Relaxed structures: GaSe

One point defect at a time was put into strained GaSe: Ga vacancy (site 2 of 2); Se vacancy (site 1 of 2). The perfect cell has 28 atoms. Its lattice was held, and the atoms relaxed.

A neutral Ga vacancy (site 2 of 2) in GaSe (R3m), under -1.5% of biaxial strain in the (0001) plane, 28-atom cell, relaxed in PBE+D3(BJ) (GPAW):
27
Lattice="-3.7165 4.2915 8.0178 -5.5748 -1.0729 -8.0178 -1.8583 -5.3643 8.0178" pbc="T T T"
Ga -5.607 -1.045 -6.7
Se -5.543 -1.192 -2.458
Ga -3.595 -0.121 -1.407
Ga -5.553 -3.272 -1.107
Ga -7.354 -0.115 -1.112
Ga -3.826 0.034 1.03
Ga -7.53 0.067 1.349
Ga -5.656 -3.199 1.353
Se -3.822 -4.353 2.383
Se -7.66 -4.215 2.438
Se -5.591 -0.973 2.441
Se -2.026 -0.892 2.441
Se -7.487 2.21 2.452
Se -5.454 -3.288 5.472
Se -1.697 -3.306 5.52
Se -5.395 3.12 5.507
Se -3.644 0.05 5.565
Se -9.07 -3.223 5.927
Se -7.312 -0.163 5.938
Ga -3.564 -2.174 6.616
Ga -5.442 1.1 6.927
Ga -7.066 -2.347 7.069
Ga -3.824 -2.073 9.05
Se -6.205 -2.881 9.39
Ga -5.721 1.149 9.382
Se -3.838 -0.042 10.46
Ga -5.531 -1.082 14.898

A neutral Se vacancy (site 1 of 2) in GaSe (R3m), under -1.5% of biaxial strain in the (0001) plane, 28-atom cell, relaxed in PBE+D3(BJ) (GPAW):
{"group": "R3", "cell": {"a": 9.833, "c": 24.053}, "sites": [["Ga", "3a", 0, 0, 0.0945], ["Ga", "3a", 0, 0, 0.196], ["Ga", "9b", 0.0372, 0.8432, 0.8598], ["Ga", "9b", 0.0449, 0.8181, 0.7568], ["Ga", "9b", 0.1453, 0.4266, 0.0938], ["Ga", "9b", 0.1472, 0.4225, 0.1957], ["Se", "3a", 0, 0, 0.6993], ["Se", "9b", 0.0513, 0.8123, 0.3765], ["Se", "9b", 0.0614, 0.8076, 0.5763], ["Se", "9b", 0.1443, 0.4296, 0.71], ["Se", "9b", 0.1443, 0.415, 0.9101]]}
